Relaxed structures: MgSb2P2O10

In MgSb2P2O10, one P atom in 6 (site 1 of 2) was replaced by C or Ge. All runs used one cell of 45 atoms, in which the atoms and the lattice relaxed.

MgSb2P2O10 (P1), relaxed in HSE06:
45
Lattice="5.7761 -5.3459 -0.035 -2.9635 2.3449 -7.2324 10.5153 5.4961 -0.0547" pbc="T T T"
P 0.019 3.42 -7.153
P 5.449 3.47 -7.182
P 10.88 3.52 -7.212
O 4.47 -2.072 -6.499
O 4.124 3.324 -6.494
O 9.555 3.374 -6.524
O 1.587 -1.81 -6.274
O 1.241 3.586 -6.269
O 6.672 3.636 -6.299
Sb 3.256 -0.329 -4.701
Sb 8.686 -0.279 -4.731
Sb 8.341 5.117 -4.726
O 7.181 1.003 -4.179
O 12.611 1.053 -4.209
O 1.75 0.953 -4.149
O 10.126 0.915 -3.861
O -0.735 0.815 -3.802
O 4.695 0.865 -3.831
O 8.49 -1.404 -3.154
P 6.036 1.112 -3.162
P 11.466 1.162 -3.192
O 3.059 -1.454 -3.124
P 0.605 1.062 -3.132
O 8.144 3.992 -3.149
O 6.316 -2.885 -2.551
O 11.4 2.561 -2.576
O 5.97 2.511 -2.546
O 0.83 0.032 -1.987
O 6.26 0.082 -2.017
O 11.691 0.132 -2.047
Sb 2.106 -1.685 -1.511
Sb 7.537 -1.635 -1.541
Sb 7.191 3.761 -1.536
O 8.73 -3.114 -0.999
O 8.384 2.282 -0.994
O 13.815 2.332 -1.023
O 14.239 -0.143 -0.771
O 3.378 -0.243 -0.712
O 8.809 -0.193 -0.742
O 6.415 -1.641 -0.057
O 11.846 -1.591 -0.087
Mg 5.489 0.067 -0.051
Mg 10.92 0.117 -0.081
O 11.5 3.805 -0.082
Mg 0.059 0.017 -0.021

MgSb2P2O10 (P1), relaxed in PBEsol:
45
Lattice="5.8287 -5.4346 -0.0118 -3.0239 2.3767 -7.0282 10.4993 5.4663 0.0065" pbc="T T T"
O 3.39 0.671 -6.97
O 8.833 0.682 -6.971
Mg 2.422 2.38 -7.012
Mg 7.865 2.391 -7.014
O 8.447 6.127 -6.961
Mg 7.479 7.836 -7.004
P -0.064 3.455 -6.886
P 5.379 3.466 -6.888
P 10.821 3.477 -6.889
O 4.418 -2.136 -6.214
O 4.032 3.31 -6.204
O 9.475 3.32 -6.206
O 1.164 3.615 -5.98
O 6.606 3.625 -5.982
O 12.049 3.636 -5.984
Sb 3.251 -0.372 -4.679
Sb 8.694 -0.361 -4.681
Sb 8.308 5.084 -4.671
O 1.837 1.034 -4.033
O 7.28 1.045 -4.035
O 12.723 1.056 -4.037
O -0.668 0.789 -3.852
O 4.775 0.799 -3.854
O 10.217 0.81 -3.855
O 3.081 -1.523 -3.067
O 8.523 -1.512 -3.069
P 0.622 1.056 -3.084
P 6.064 1.067 -3.086
P 11.507 1.077 -3.088
O 8.137 3.933 -3.059
O 6.282 -2.999 -2.414
O 5.896 2.446 -2.404
O 11.339 2.457 -2.406
O 0.809 -0.004 -1.931
O 6.252 0.007 -1.933
O 11.694 0.017 -1.934
Sb 2.09 -1.719 -1.467
Sb 7.533 -1.708 -1.469
Sb 7.147 3.737 -1.459
O 8.77 -3.177 -0.895
O 8.384 2.268 -0.885
O 13.827 2.279 -0.887
O 3.379 -0.249 -0.641
O 8.821 -0.238 -0.643
O 14.264 -0.227 -0.645

MgSb2P2O10 (P1), relaxed in r2SCAN:
45
Lattice="5.7592 -5.3448 -0.0451 -2.9718 2.312 -7.1669 10.4768 5.4864 -0.0046" pbc="T T T"
P 5.4 3.42 -7.066
P 10.812 3.467 -7.082
P -0.012 3.373 -7.049
O 4.413 -2.134 -6.422
O 4.066 3.258 -6.393
O 9.478 3.306 -6.41
O 1.201 3.549 -6.151
O 6.613 3.597 -6.167
O 12.025 3.644 -6.184
Sb 3.256 -0.346 -4.694
Sb 8.668 -0.298 -4.71
Sb 8.321 5.094 -4.682
O 7.171 1.014 -4.151
O 12.583 1.061 -4.167
O 1.76 0.966 -4.134
O -0.735 0.825 -3.799
O 4.677 0.872 -3.816
O 10.089 0.919 -3.832
P 11.429 1.162 -3.156
O 3.085 -1.465 -3.1
O 8.497 -1.418 -3.117
P 0.605 1.067 -3.123
P 6.017 1.115 -3.139
O 8.15 3.974 -3.088
O 6.28 -2.877 -2.546
O 5.933 2.515 -2.518
O 11.345 2.562 -2.534
O 0.826 0.035 -1.971
O 6.238 0.082 -1.988
O 11.65 0.129 -2.004
Sb 2.095 -1.69 -1.505
Sb 7.507 -1.643 -1.522
Sb 7.16 3.749 -1.493
O 8.698 -3.135 -0.982
O 8.35 2.257 -0.953
O 13.762 2.304 -0.97
O 3.377 -0.262 -0.668
O 8.789 -0.215 -0.685
O 14.201 -0.168 -0.701
O 11.785 -1.621 -0.052
O 6.373 -1.668 -0.035
Mg 0.028 -0.006 -0.005
Mg 5.44 0.041 -0.021
Mg 10.852 0.088 -0.038
O 11.438 3.771 -0.023

MgSb2P2O10 (P1), relaxed in r2SCAN+D3(BJ)-ATM:
45
Lattice="5.733 -5.3244 -0.0589 -2.9559 2.2865 -7.0999 10.4423 5.4794 0.0041" pbc="T T T"
Mg -2.935 2.271 -7.094
Mg 2.457 2.322 -7.112
Mg 7.849 2.374 -7.13
P -0.008 3.338 -6.961
P 5.384 3.39 -6.98
P 10.776 3.441 -6.998
O 4.391 -2.154 -6.351
O 4.049 3.222 -6.31
O 9.441 3.273 -6.328
O 1.2 3.52 -6.059
O 6.592 3.572 -6.077
O 11.984 3.623 -6.095
Sb 3.251 -0.354 -4.683
Sb 8.643 -0.302 -4.702
Sb 8.302 5.074 -4.661
O 12.534 1.067 -4.166
O 1.751 0.964 -4.129
O 7.143 1.015 -4.148
O -0.742 0.833 -3.78
O 4.65 0.885 -3.798
O 10.042 0.937 -3.816
O 3.099 -1.462 -3.078
O 8.491 -1.411 -3.097
P 0.602 1.071 -3.113
P 5.994 1.123 -3.132
P 11.386 1.174 -3.15
O 8.15 3.965 -3.056
O 6.253 -2.852 -2.553
O 5.912 2.524 -2.512
O 11.304 2.576 -2.531
O 0.828 0.041 -1.958
O 6.22 0.093 -1.976
O 11.612 0.145 -1.995
Sb 2.089 -1.685 -1.502
Sb 7.481 -1.634 -1.521
Sb 7.139 3.742 -1.48
O 8.662 -3.129 -0.976
O 13.712 2.299 -0.954
O 8.321 2.247 -0.936
O 8.761 -0.219 -0.66
O 14.153 -0.168 -0.679
O 3.37 -0.271 -0.642
O 11.734 -1.618 -0.055
O 6.342 -1.67 -0.037
O 11.393 3.758 -0.014

C substituting for P (site 1 of 2) in MgSb2P2O10 (P1), 1 in 6, spin-polarized, relaxed in HSE06:
45
Lattice="5.7494 -5.5583 -0.0278 -2.97 2.4285 -6.838 10.2349 5.4654 -0.0016" pbc="T T T"
O 8.592 0.627 -6.809
Mg 2.099 2.4 -6.803
Mg 7.699 2.372 -6.786
P 10.657 3.363 -6.821
O 8.339 6.17 -6.809
P 5.185 3.48 -6.692
O 3.237 0.709 -6.641
C 5.578 -1.445 -6.361
O 3.825 3.292 -6.083
O 9.361 3.258 -6.064
O 1.688 -1.868 -5.966
O 4.391 -1.811 -5.982
O 6.391 3.615 -5.777
O 0.861 3.699 -5.771
Sb 3.101 -0.385 -4.733
Sb 8.131 5.129 -4.598
Sb 8.563 -0.456 -4.503
O 12.424 0.909 -4.024
O 1.783 1.068 -4.04
O 4.683 0.609 -3.893
O 7.141 0.926 -3.94
O 9.946 0.802 -3.721
O -0.695 0.903 -3.685
O 2.895 -1.665 -3.321
P 5.908 0.913 -3.032
P 11.278 1.003 -3.01
P 0.64 1.064 -2.994
O 7.829 3.913 -3.042
O 8.396 -1.612 -2.907
O 5.718 2.256 -2.324
O 11.182 2.362 -2.323
O 6.306 -3.168 -2.234
O 0.874 -0.048 -1.956
O 6.095 -0.173 -1.92
O 11.441 -0.095 -1.913
Sb 2.259 -1.783 -1.475
Sb 6.927 3.687 -1.434
Sb 7.366 -1.745 -1.344
O 13.562 2.023 -1.067
O 3.482 -0.567 -0.83
O 8.151 2.242 -0.844
O 14.011 -0.437 -0.649
O 8.584 -0.259 -0.633
O 8.671 -3.019 -0.496
Mg 0.205 -0.009 -0.03

C substituting for P (site 1 of 2) in MgSb2P2O10 (P1), 1 in 6, spin-polarized, relaxed in PBEsol (doubtful: it relaxed to a cell whose proportions differ from the given one's by over 8%):
45
Lattice="5.7902 -5.6302 -0.0188 -2.9993 2.4614 -6.7551 10.2108 5.4362 0.0158" pbc="T T T"
O 8.585 0.571 -6.651
Mg 7.647 2.313 -6.669
Mg 2.05 2.394 -6.715
P 10.623 3.347 -6.697
O 8.235 6.142 -6.656
P 5.16 3.495 -6.58
O 3.182 0.701 -6.533
C 5.593 -1.471 -6.239
O 3.779 3.306 -5.973
O 4.385 -1.855 -5.911
O 9.304 3.235 -5.95
O 1.677 -1.878 -5.824
O 6.369 3.598 -5.639
O 0.83 3.705 -5.641
Sb 3.1 -0.421 -4.687
Sb 8.114 5.107 -4.615
Sb 8.541 -0.525 -4.521
O 4.747 0.591 -3.954
O 12.498 0.88 -3.969
O 7.206 0.953 -3.86
O 1.851 1.097 -3.94
O 10.006 0.703 -3.778
O -0.657 0.951 -3.752
O 2.977 -1.751 -3.273
P 5.924 0.884 -3.006
P 11.304 0.918 -2.993
P 0.64 1.024 -2.964
O 7.829 3.869 -3.026
O 8.388 -1.735 -2.909
O 5.665 2.206 -2.25
O 11.137 2.272 -2.27
O 6.321 -3.358 -2.058
O 0.794 -0.182 -1.985
O 6.058 -0.235 -1.899
O 11.439 -0.191 -1.878
Sb 2.232 -1.801 -1.459
Sb 6.902 3.671 -1.416
Sb 7.375 -1.812 -1.32
O 13.581 2.003 -1.008
O 3.39 -0.51 -0.782
O 8.182 2.255 -0.785
O 14.035 -0.485 -0.612
O 8.596 -0.273 -0.628
O 8.755 -3.004 -0.388
Mg 0.167 -0.008 -0.019

C substituting for P (site 1 of 2) in MgSb2P2O10 (P1), 1 in 6, spin-polarized, relaxed in r2SCAN:
45
Lattice="5.7365 -5.5673 -0.0439 -2.9681 2.4074 -6.7891 10.1943 5.4558 0.0267" pbc="T T T"
O 8.533 0.567 -6.755
Mg 7.633 2.313 -6.715
Mg 2.069 2.371 -6.727
P 10.597 3.315 -6.747
O 8.261 6.117 -6.723
O 3.204 0.679 -6.585
P 5.155 3.456 -6.621
C 5.554 -1.484 -6.283
O 9.287 3.194 -6.013
O 3.786 3.253 -6.03
O 1.653 -1.923 -5.89
O 4.347 -1.853 -5.942
O 6.348 3.593 -5.685
O 0.835 3.653 -5.649
Sb 3.083 -0.413 -4.715
Sb 8.129 5.114 -4.58
Sb 8.546 -0.481 -4.498
O 12.414 0.906 -4.015
O 1.807 1.101 -3.992
O 4.701 0.584 -3.943
O 7.152 0.937 -3.918
O 9.929 0.807 -3.747
O -0.69 0.954 -3.694
O 2.971 -1.7 -3.283
P 5.895 0.898 -3.036
P 11.253 0.991 -3.012
P 0.638 1.065 -2.976
O 7.814 3.886 -3.022
O 8.4 -1.646 -2.889
O 5.668 2.234 -2.319
O 11.139 2.347 -2.31
O 6.286 -3.213 -2.166
O 0.838 -0.096 -1.972
O 6.064 -0.194 -1.921
O 11.394 -0.116 -1.913
Sb 2.243 -1.786 -1.471
Sb 6.883 3.673 -1.426
Sb 7.353 -1.759 -1.332
O 13.523 2.019 -1.023
O 3.423 -0.534 -0.789
O 8.126 2.236 -0.826
O 13.965 -0.454 -0.641
O 8.57 -0.261 -0.613
O 8.676 -3.013 -0.447
Mg 0.175 -0.02 -0.023

C substituting for P (site 1 of 2) in MgSb2P2O10 (P1), 1 in 6, spin-polarized, relaxed in r2SCAN+D3(BJ)-ATM:
45
Lattice="5.7118 -5.5468 -0.0554 -2.9536 2.386 -6.7519 10.1556 5.4411 0.0335" pbc="T T T"
O 8.5 0.539 -6.724
Mg 2.058 2.346 -6.684
Mg 7.596 2.276 -6.66
P 10.553 3.291 -6.698
O 8.225 6.087 -6.681
O 3.187 0.66 -6.557
P 5.14 3.431 -6.58
C 5.536 -1.492 -6.237
O 3.767 3.222 -6.002
O 9.243 3.161 -5.971
O 4.326 -1.859 -5.907
O 1.642 -1.937 -5.839
O 0.836 3.622 -5.581
O 6.321 3.566 -5.63
Sb 3.067 -0.426 -4.7
Sb 8.108 5.095 -4.567
Sb 8.527 -0.492 -4.492
O 4.681 0.586 -3.954
O 12.359 0.903 -4.019
O 1.801 1.107 -3.98
O 7.128 0.933 -3.931
O 9.876 0.821 -3.727
O -0.698 0.978 -3.69
O 3.002 -1.708 -3.261
P 5.874 0.895 -3.045
P 11.208 0.995 -3.006
P 0.63 1.063 -2.97
O 7.805 3.872 -3.004
O 8.382 -1.657 -2.881
O 5.646 2.23 -2.324
O 11.099 2.351 -2.305
O 6.259 -3.216 -2.141
O 0.819 -0.119 -1.986
O 6.041 -0.198 -1.931
O 11.352 -0.112 -1.907
Sb 2.233 -1.772 -1.471
Sb 6.858 3.662 -1.422
Sb 7.328 -1.755 -1.332
O 13.474 2.025 -1
O 3.392 -0.503 -0.782
O 8.106 2.232 -0.818
O 13.914 -0.449 -0.637
O 8.545 -0.261 -0.61
O 8.652 -2.999 -0.433
Mg 0.166 -0.019 -0.026

Ge substituting for P (site 1 of 2) in MgSb2P2O10 (P1), 1 in 6, spin-polarized, relaxed in HSE06:
45
Lattice="5.9401 -5.529 0.0499 -3.087 2.4918 -6.8778 10.5176 5.3666 -0.031" pbc="T T T"
Mg 7.37 7.779 -6.857
P 10.859 3.467 -6.793
P 5.338 3.553 -6.774
O 8.507 6.211 -6.806
O 3.402 0.685 -6.671
Mg 2.354 2.359 -6.744
Ge -0.134 3.644 -6.547
O 4.024 3.31 -6.084
O 9.514 3.319 -6.142
O 6.588 3.679 -5.917
O 1.559 -1.766 -5.826
O 4.234 -1.987 -5.716
O 1.31 3.669 -5.601
Sb 3.246 -0.44 -4.706
Sb 8.719 -0.492 -4.616
Sb 8.32 5.083 -4.611
O 1.874 1.025 -3.969
O 4.834 0.542 -3.908
O 7.284 0.856 -3.929
O 12.916 0.994 -3.934
O 10.405 0.825 -3.846
O -0.605 0.728 -3.704
O 3.113 -1.499 -3.075
P 11.65 1.015 -3.05
O 8 3.845 -3.088
O 8.556 -1.584 -2.997
P 6.056 0.852 -3.034
P 0.69 1.038 -2.993
O 5.865 2.211 -2.354
O 6.439 -3.129 -2.256
O 11.534 2.36 -2.295
O 6.205 -0.212 -1.884
O 11.795 -0.092 -1.947
O 0.929 0.009 -1.84
Sb 7.047 3.664 -1.506
Sb 7.62 -1.77 -1.383
Sb 2.224 -1.684 -1.398
O 3.442 -3.176 -0.848
O 8.332 2.299 -0.824
O 8.897 -3.028 -0.702
O 14.346 -0.35 -0.673
O 8.812 -0.216 -0.736
O 3.443 -0.341 -0.54
O 11.835 -1.792 -0.007
Mg 10.946 -0.052 -0.047

Ge substituting for P (site 1 of 2) in MgSb2P2O10 (P1), 1 in 6, spin-polarized, relaxed in PBEsol:
45
Lattice="5.9904 -5.6169 0.0457 -3.1149 2.5244 -6.7936 10.4634 5.2982 -0.0138" pbc="T T T"
O 8.706 0.593 -6.744
Mg 13.212 2.11 -6.695
P 10.781 3.401 -6.666
O 8.364 6.129 -6.675
Mg 2.286 2.329 -6.649
P 5.294 3.554 -6.635
O 3.347 0.647 -6.548
Ge -0.199 3.671 -6.447
O 9.405 3.242 -6.041
O 3.959 3.298 -5.954
O 6.551 3.64 -5.754
O 4.183 -2.066 -5.683
O 11.986 3.498 -5.689
O 1.248 3.637 -5.48
Sb 3.226 -0.476 -4.677
Sb 8.727 -0.571 -4.597
Sb 8.278 5.016 -4.623
O 4.938 0.432 -3.99
O 10.472 0.693 -3.959
O -0.457 0.739 -3.896
O 12.981 0.912 -3.87
O 7.375 0.858 -3.819
O 2.035 1.09 -3.817
P 11.662 0.878 -3.054
O 7.991 3.765 -3.054
O 8.621 -1.685 -2.955
O 3.145 -1.588 -3.047
P 6.077 0.778 -3.009
P 0.729 1.026 -2.991
O 5.785 2.121 -2.298
O 6.437 -3.264 -2.19
O 11.452 2.198 -2.246
O 11.742 -0.259 -1.952
O 6.184 -0.303 -1.852
O 0.856 -0.064 -1.85
Sb 6.983 3.61 -1.486
Sb 7.629 -1.854 -1.357
Sb 2.189 -1.719 -1.389
O 3.472 -3.17 -0.786
O 14.318 -0.438 -0.653
O 8.813 -0.24 -0.708
O 8.34 2.303 -0.732
O 8.971 -3.04 -0.607
O 3.412 -0.344 -0.549
Mg 10.876 -0.196 -0.045

Ge substituting for P (site 1 of 2) in MgSb2P2O10 (P1), 1 in 6, spin-polarized, relaxed in r2SCAN:
45
Lattice="5.9453 -5.5624 0.0273 -3.0903 2.4786 -6.8175 10.4505 5.3171 -0.003" pbc="T T T"
Mg 13.199 2.138 -6.719
Mg 2.293 2.299 -6.652
P 10.761 3.371 -6.705
P 5.28 3.511 -6.668
O 8.386 6.12 -6.713
O 3.353 0.624 -6.595
Ge -0.17 3.626 -6.447
O 9.393 3.207 -6.098
O 3.963 3.234 -5.988
O 6.527 3.625 -5.801
O 4.184 -2.051 -5.68
O 11.954 3.468 -5.732
O 1.267 3.63 -5.484
Sb 3.228 -0.477 -4.682
Sb 8.711 -0.548 -4.602
Sb 8.293 5.018 -4.588
O 4.902 0.448 -3.996
O 7.332 0.845 -3.862
O 10.431 0.798 -3.947
O 12.944 0.951 -3.89
O 1.993 1.086 -3.858
O -0.496 0.741 -3.819
P 11.631 0.954 -3.07
O 8.58 -1.627 -2.963
O 3.166 -1.524 -3.025
P 6.052 0.799 -3.036
P 0.728 1.044 -2.984
O 7.974 3.778 -3.049
O 5.787 2.151 -2.358
O 11.471 2.276 -2.272
O 6.413 -3.18 -2.236
O 11.709 -0.184 -1.981
O 6.167 -0.263 -1.872
O 0.898 -0.019 -1.839
Sb 6.962 3.62 -1.495
Sb 7.595 -1.808 -1.372
Sb 2.204 -1.699 -1.385
O 3.444 -3.174 -0.806
O 8.269 2.281 -0.761
O 8.892 -3.045 -0.664
O 14.264 -0.412 -0.679
O 8.776 -0.233 -0.714
O 3.411 -0.347 -0.505
Mg 10.84 -0.137 -0.061
O 11.73 -1.884 -0.023

Ge substituting for P (site 1 of 2) in MgSb2P2O10 (P1), 1 in 6, spin-polarized, relaxed in r2SCAN+D3(BJ)-ATM:
45
Lattice="5.9246 -5.5463 0.0028 -3.0705 2.4511 -6.7635 10.4042 5.291 -0.0003" pbc="T T T"
Mg 13.133 2.086 -6.668
O 8.324 6.046 -6.675
O 3.334 0.578 -6.558
Mg 2.28 2.252 -6.559
P 10.706 3.311 -6.649
P 5.249 3.466 -6.586
Ge -0.172 3.587 -6.374
O 9.336 3.143 -6.049
O 3.945 3.168 -5.89
O 11.891 3.406 -5.67
O 6.501 3.595 -5.732
O 4.161 -2.08 -5.641
O 1.259 3.604 -5.408
Sb 3.222 -0.499 -4.658
Sb 8.691 -0.55 -4.599
Sb 8.281 4.971 -4.568
O 4.924 0.407 -4.034
O 10.433 0.799 -4.01
O -0.43 0.728 -3.864
O 12.938 0.951 -3.892
O 7.333 0.854 -3.838
O 2.048 1.109 -3.817
P 11.608 0.957 -3.101
O 3.211 -1.512 -2.981
P 6.036 0.79 -3.042
P 0.756 1.051 -2.983
O 7.959 3.746 -3.016
O 8.582 -1.606 -2.946
O 5.733 2.144 -2.385
O 6.379 -3.158 -2.273
O 11.426 2.281 -2.312
O 11.66 -0.176 -2.006
O 6.144 -0.257 -1.865
O 0.907 -0.008 -1.831
Sb 6.906 3.596 -1.494
Sb 7.559 -1.806 -1.384
Sb 2.196 -1.695 -1.381
O 3.417 -3.18 -0.801
O 8.844 -3.062 -0.69
O 14.192 -0.438 -0.681
O 8.732 -0.245 -0.688
O 8.192 2.254 -0.735
O 3.392 -0.369 -0.462
O 11.63 -1.897 -0.069
Mg 10.77 -0.142 -0.086
